Relaxed structures: SeO2

Shear strain was applied to SeO2 between [001] and [100]. The strain is the decrease of the right angle between them, in hundredths of a radian. Only the atoms relaxed in the strained cells.

SeO2 (Pmc21), +1.8% shear strain between [001] and [100], relaxed in r2SCAN+D3(BJ) (VASP):
{"group": "Pc", "cell": {"a": 5.084, "b": 4.49, "c": 14.724, "beta": 91.03}, "sites": [["O", "2a", 0.2508, 0.1327, 0.079], ["O", "2a", 0.2521, 0.4424, 0.3296], ["O", "2a", 0.5025, 0.4477, 0.6603], ["O", "2a", 0.5047, 0.0262, 0.4132], ["O", "2a", 0.7504, 0.1355, 0.0793], ["O", "2a", 0.7541, 0.439, 0.33], ["O", "2a", 0.9968, 0.3297, 0.5247], ["O", "2a", 0.998, 0.1014, 0.7671], ["Se", "2a", 0.498, 0.4113, 0.0579], ["Se", "2a", 0.5005, 0.1635, 0.3103], ["Se", "2a", 0.9949, 0.0241, 0.9989], ["Se", "2a", 0.9974, 0.4588, 0.7472]]}

SeO2 (Pmc21), +1.8% shear strain between [001] and [100], relaxed in rev-vdW-DF2 (VASP):
{"group": "Pc", "cell": {"a": 5.145, "b": 4.533, "c": 14.648, "beta": 91.03}, "sites": [["O", "2a", 0.2499, 0.1352, 0.0797], ["O", "2a", 0.2519, 0.4439, 0.3306], ["O", "2a", 0.5014, 0.4421, 0.6608], ["O", "2a", 0.5065, 0.0255, 0.4138], ["O", "2a", 0.7503, 0.139, 0.0805], ["O", "2a", 0.755, 0.442, 0.3307], ["O", "2a", 0.9959, 0.3301, 0.5255], ["O", "2a", 0.9994, 0.0965, 0.7669], ["Se", "2a", 0.4968, 0.4152, 0.0567], ["Se", "2a", 0.5013, 0.1651, 0.3091], ["Se", "2a", 0.9933, 0.0234, 0.9978], ["Se", "2a", 0.9983, 0.4542, 0.7455]]}

SeO2 (Pmc21), +3.6% shear strain between [001] and [100], relaxed in r2SCAN+D3(BJ) (VASP):
{"group": "Pc", "cell": {"a": 5.085, "b": 4.49, "c": 14.726, "beta": 92.06}, "sites": [["O", "2a", 0.2523, 0.1279, 0.0789], ["O", "2a", 0.2548, 0.4447, 0.3291], ["O", "2a", 0.5057, 0.4508, 0.6602], ["O", "2a", 0.508, 0.0269, 0.4133], ["O", "2a", 0.752, 0.1337, 0.0797], ["O", "2a", 0.757, 0.4361, 0.3302], ["O", "2a", 0.9943, 0.3334, 0.5251], ["O", "2a", 0.9944, 0.1017, 0.7671], ["Se", "2a", 0.4968, 0.4077, 0.0578], ["Se", "2a", 0.5001, 0.1634, 0.3102], ["Se", "2a", 0.9908, 0.0203, 0.999], ["Se", "2a", 0.9939, 0.459, 0.7469]]}

SeO2 (Pmc21), +3.6% shear strain between [001] and [100], relaxed in rev-vdW-DF2 (VASP):
{"group": "Pc", "cell": {"a": 5.145, "b": 4.533, "c": 14.65, "beta": 92.06}, "sites": [["O", "2a", 0.2506, 0.1344, 0.0795], ["O", "2a", 0.255, 0.4463, 0.3303], ["O", "2a", 0.5043, 0.4416, 0.6609], ["O", "2a", 0.5112, 0.0259, 0.4137], ["O", "2a", 0.7509, 0.1408, 0.0807], ["O", "2a", 0.7583, 0.4407, 0.3309], ["O", "2a", 0.9931, 0.3296, 0.5257], ["O", "2a", 0.9972, 0.0958, 0.767], ["Se", "2a", 0.4947, 0.4155, 0.0567], ["Se", "2a", 0.5015, 0.166, 0.309], ["Se", "2a", 0.988, 0.0238, 0.9977], ["Se", "2a", 0.9953, 0.4534, 0.7454]]}

SeO2 (Pmc21), +5.4% shear strain between [001] and [100], relaxed in r2SCAN+D3(BJ) (VASP):
{"group": "Pc", "cell": {"a": 5.086, "b": 4.49, "c": 14.729, "beta": 93.09}, "sites": [["O", "2a", 0.2534, 0.1286, 0.079], ["O", "2a", 0.2575, 0.4477, 0.3288], ["O", "2a", 0.5094, 0.4491, 0.6601], ["O", "2a", 0.5111, 0.0274, 0.4132], ["O", "2a", 0.7531, 0.1358, 0.0797], ["O", "2a", 0.7596, 0.4347, 0.3306], ["O", "2a", 0.9912, 0.1009, 0.7674], ["O", "2a", 0.9924, 0.3321, 0.5254], ["Se", "2a", 0.4956, 0.4087, 0.0577], ["Se", "2a", 0.4997, 0.1645, 0.31], ["Se", "2a", 0.9867, 0.0214, 0.999], ["Se", "2a", 0.9903, 0.458, 0.7468]]}

SeO2 (Pmc21), +5.4% shear strain between [001] and [100], relaxed in rev-vdW-DF2 (VASP):
{"group": "Pc", "cell": {"a": 5.147, "b": 4.533, "c": 14.652, "beta": 93.09}, "sites": [["O", "2a", 0.2514, 0.1355, 0.0794], ["O", "2a", 0.2581, 0.4502, 0.33], ["O", "2a", 0.5078, 0.4396, 0.6609], ["O", "2a", 0.5149, 0.027, 0.4136], ["O", "2a", 0.7516, 0.1436, 0.0808], ["O", "2a", 0.7614, 0.4401, 0.3313], ["O", "2a", 0.9909, 0.3278, 0.526], ["O", "2a", 0.9945, 0.0941, 0.7672], ["Se", "2a", 0.4929, 0.4171, 0.0566], ["Se", "2a", 0.5014, 0.1682, 0.3088], ["Se", "2a", 0.9832, 0.0254, 0.9976], ["Se", "2a", 0.9919, 0.4515, 0.7454]]}
